Relaxed structures: Ti2HgCl4

In Ti2HgCl4, one Cl atom in 16 (site 2 of 2) was replaced by S, Se or Br. All runs used one cell of 28 atoms, in which the atoms and the lattice relaxed.

Ti2HgCl4 (P-1), relaxed in rVV10:
{"group": "P-1", "cell": {"a": 3.263, "b": 5.899, "c": 9.205, "alpha": 91.5, "beta": 100.19, "gamma": 90.01}, "sites": [["Cl", "2i", 0.151, 0.5764, 0.3018], ["Cl", "2i", 0.3245, 0.922, 0.6493], ["Hg", "1a", 0, 0, 0], ["Ti", "2i", 0.2522, 0.3049, 0.5042]]}

Ti2HgCl4 (P-1), relaxed in r2SCAN+D3(BJ):
{"group": "P-1", "cell": {"a": 3.22, "b": 5.831, "c": 9.233, "alpha": 92.66, "beta": 100.03, "gamma": 90.01}, "sites": [["Cl", "2i", 0.1525, 0.5708, 0.3049], ["Cl", "2i", 0.3234, 0.9269, 0.647], ["Hg", "1a", 0, 0, 0], ["Ti", "2i", 0.252, 0.3061, 0.5038]]}

S substituting for Cl (site 2 of 2) in Ti2HgCl4 (P-1), 1 in 16, spin-polarized, relaxed in rVV10:
28
Lattice="-0.7984 6.6358 5.8439 0.7828 6.6093 -5.8163 -9.0644 -1.6458 -0.4043" pbc="T T T"
Hg -8.292 4.972 -6.116
Ti -3.958 5.041 -4.23
Cl -2.413 3.305 -3.373
Cl -2.296 6.646 -3.388
Cl -5.994 5.007 -2.858
Cl -5.974 8.296 -2.82
Ti -4.314 6.609 -1.95
Ti -4.327 9.936 -1.971
Ti -4.319 3.529 -1.856
Hg 0.067 3.299 -0.824
Cl -3.173 1.661 -0.548
S -3.173 5.017 -0.483
Cl -3.12 8.292 -0.502
Cl -3.108 11.57 -0.475
Hg -0.076 6.584 -0.084
Cl -5.946 0.007 0.092
Cl -6 3.31 0.119
Cl -6.013 6.625 0.103
Cl -5.913 9.936 0.162
Hg -9.175 8.26 0.479
Ti -4.717 4.971 1.527
Ti -4.712 8.158 1.519
Ti -4.744 1.679 1.564
Cl -3.09 3.302 2.44
Cl -3.065 6.598 2.49
Cl -6.773 4.96 2.975
Cl -6.611 8.292 3.043
Ti -5.103 6.515 3.863

Se substituting for Cl (site 2 of 2) in Ti2HgCl4 (P-1), 1 in 16, spin-polarized, relaxed in rVV10:
28
Lattice="-0.592 6.6168 5.8813 0.6008 6.6199 -5.8835 -8.9838 -1.6609 -0.7008" pbc="T T T"
Ti -4.028 4.949 -4.458
Cl -2.393 6.628 -3.661
Cl -5.96 4.961 -2.953
Cl -5.999 8.282 -2.95
Cl -6.015 1.644 -2.944
Ti -4.356 9.942 -2.153
Ti -4.307 3.32 -2.117
Ti -4.305 6.595 -2.111
Cl -3.124 1.621 -0.711
Se -2.982 4.959 -0.694
Cl -3.128 8.301 -0.714
Cl -3.105 11.578 -0.725
Hg -0.009 6.623 -0.074
Cl -5.881 -0.007 0.026
Cl -5.896 3.302 0.013
Cl -5.9 6.621 0.013
Cl -5.885 9.924 0.022
Hg 0.002 9.932 -0.042
Hg -0.035 3.3 0.178
Ti -4.647 1.681 1.438
Ti -4.605 4.963 1.394
Ti -4.646 8.244 1.442
Cl -2.975 9.904 2.224
Cl -2.977 3.295 2.296
Cl -2.969 6.625 2.291
Cl -6.617 4.964 2.901
Ti -4.951 6.606 3.731
Hg -0.585 6.622 5.783

Br substituting for Cl (site 2 of 2) in Ti2HgCl4 (P-1), 1 in 16, relaxed in rVV10:
28
Lattice="-0.7943 6.5263 5.8752 0.782 6.5274 -5.878 -9.194 -1.6228 -0.4239" pbc="T T T"
Ti -4.03 4.899 -4.315
Cl -2.372 3.259 -3.457
Cl -2.367 6.541 -3.459
Cl -6.047 4.901 -2.893
Cl -6.056 8.162 -2.899
Ti -4.391 3.257 -2.035
Ti -4.385 6.539 -2.035
Ti -4.42 9.796 -2.015
Hg 0.065 9.736 -0.595
Cl -3.207 1.619 -0.541
Br -2.99 4.898 -0.509
Cl -3.212 8.183 -0.538
Cl -3.219 11.429 -0.535
Cl -6.024 0.005 0.09
Cl -6 3.275 0.082
Cl -5.997 6.519 0.082
Cl -6.043 9.792 0.089
Hg -9.252 1.555 0.295
Hg -9.254 5.005 0.298
Ti -4.816 1.638 1.57
Ti -4.811 4.898 1.59
Ti -4.833 8.162 1.569
Cl -3.172 3.264 2.483
Cl -3.182 6.54 2.481
Cl -6.852 4.894 2.978
Cl -6.866 8.158 2.975
Ti -5.212 6.53 3.86
Hg -0.73 6.577 5.287

Br substituting for Cl (site 2 of 2) in Ti2HgCl4 (P-1), 1 in 16, relaxed in r2SCAN+D3(BJ):
28
Lattice="-0.7716 6.449 5.8082 0.7627 6.4494 -5.8099 -9.2015 -1.606 -0.453" pbc="T T T"
Ti -4.05 4.839 -4.276
Cl -2.408 3.219 -3.441
Cl -2.404 6.461 -3.442
Cl -6.036 4.842 -2.869
Cl -6.047 8.064 -2.878
Ti -4.396 3.217 -2.034
Ti -4.392 6.461 -2.035
Ti -4.425 9.679 -2.016
Cl -3.23 1.598 -0.555
Cl -3.233 8.084 -0.553
Cl -3.241 11.291 -0.55
Br -3.022 4.839 -0.524
Hg 0.055 9.635 -0.513
Cl -6.007 0.003 0.076
Cl -5.981 3.235 0.07
Cl -5.98 6.442 0.069
Cl -6.022 9.674 0.075
Hg -9.246 1.547 0.19
Hg -9.246 4.925 0.191
Ti -4.816 1.617 1.542
Ti -4.83 8.064 1.542
Ti -4.81 4.839 1.561
Cl -3.187 3.224 2.431
Cl -3.195 6.461 2.429
Cl -6.821 4.835 2.931
Cl -6.831 8.061 2.932
Ti -5.195 6.45 3.793
Hg -0.718 6.487 5.298
